Relaxed structures: Hf2Zr3O10

Biaxial strain was applied to Hf2Zr3O10 in the (0001) plane. Positive strain is tensile. Indices refer to the conventional cell of the ordered crystal (R-3m). On the cubic axes of the simpler crystal in which Zr and Hf aren't told apart, (0001) is of the type {111}. The atoms and the rest of the lattice relaxed, so that the only stress is the imposed one.

Hf2Zr3O10 (R-3m), +1% biaxial strain in the (0001) plane, relaxed in PBEsol (VASP):
{"group": "R-3m", "cell": {"a": 3.605, "c": 43.202}, "sites": [["Hf", "6c", 0, 0, 0.1001], ["O", "6c", 0, 0, 0.0504], ["O", "6c", 0, 0, 0.15], ["O", "6c", 0, 0, 0.2493], ["O", "6c", 0, 0, 0.3503], ["O", "6c", 0, 0, 0.4495], ["Zr", "3b", 0, 0, 0.5], ["Zr", "6c", 0, 0, 0.2997]]}

Hf2Zr3O10 (R-3m), +2% biaxial strain in the (0001) plane, relaxed in PBEsol (VASP):
{"group": "R-3m", "cell": {"a": 3.641, "c": 42.705}, "sites": [["Hf", "6c", 0, 0, 0.1001], ["O", "6c", 0, 0, 0.0501], ["O", "6c", 0, 0, 0.1502], ["O", "6c", 0, 0, 0.249], ["O", "6c", 0, 0, 0.3506], ["O", "6c", 0, 0, 0.4492], ["Zr", "3b", 0, 0, 0.5], ["Zr", "6c", 0, 0, 0.2997]]}

Hf2Zr3O10 (R-3m), +3% biaxial strain in the (0001) plane, relaxed in PBEsol (VASP):
{"group": "R-3m", "cell": {"a": 3.677, "c": 42.22}, "sites": [["Hf", "6c", 0, 0, 0.1001], ["O", "6c", 0, 0, 0.0498], ["O", "6c", 0, 0, 0.1505], ["O", "6c", 0, 0, 0.2487], ["O", "6c", 0, 0, 0.3508], ["O", "6c", 0, 0, 0.449], ["Zr", "3b", 0, 0, 0.5], ["Zr", "6c", 0, 0, 0.2997]]}

Hf2Zr3O10 (R-3m), +3% biaxial strain in the (0001) plane, other dimensions held, relaxed in PBEsol (VASP):
{"group": "R-3m", "cell": {"a": 3.677, "c": 43.721}, "sites": [["Hf", "6c", 0, 0, 0.1001], ["O", "6c", 0, 0, 0.0504], ["O", "6c", 0, 0, 0.15], ["O", "6c", 0, 0, 0.2492], ["O", "6c", 0, 0, 0.3504], ["O", "6c", 0, 0, 0.4495], ["Zr", "3b", 0, 0, 0.5], ["Zr", "6c", 0, 0, 0.2996]]}
